Computed properties of Zn9Se8 (Fm-3m)

This crystal was built from Co9Se8 (Fm-3m) by replacing Co by Zn.

The geometry is from PBEsol (VASP, 500 eV cutoff) under symmetry constraints. Single-point runs followed with the hybrid HSE06 (VASP). Values from the machine-learned potential SevenNet-l3i5 follow a separate relaxation.

Computing times, on virtual CPUs of a shared Intel Xeon server
Method | k-points | One run
PBEsol (VASP) | 5×5×5 | 2.1 min on 6 CPUs
r2SCAN (VASP) | 5×5×5 | 11 min on 4 CPUs
HSE06 (VASP) | 6×6×6 | 1.9 h on 16 CPUs
SevenNet-l3i5 | n/a | 1.1 s on 1 CPU
One run is the wall time to compute the 17-atom cell from scratch, at fixed geometry with those k-points, plus any analysis of its bands, orbitals and charges, which differs between methods. HSE06 (VASP) takes its exact exchange from every second k-point along each axis.

HSE06 tends to make a metal's bands too wide and its moments too large, so a GGA is often nearer to measurement. The density of states is a broadened average over interpolated bands, and can be 20% or more from the value at the Fermi level itself.

Cubic, Fm-3m (No. 225), with a = 11.502 Å
Zn 4a (0, 0, 0), 32f (0.1265, 0.1265, 0.3735)
Se 8c (1/4, 1/4, 1/4), 24e (0, 0, 0.2462)

Method | Formation energy (eV/atom) | Volume per atom (Å³) | Bulk modulus (GPa) | Density of states within 0.4 eV of E_F (states/eV per atom)
PBEsol | −0.404 | 22.37 | n/a | 0.20
HSE06 | n/a | n/a | n/a | 0.13
SevenNet-l3i5 | −0.496 | 23.86 | 23 | n/a

It has no band gap in PBEsol. It has none in HSE06 either.

At 0 K, SevenNet-l3i5 finds a vibration that is very soft or unstable.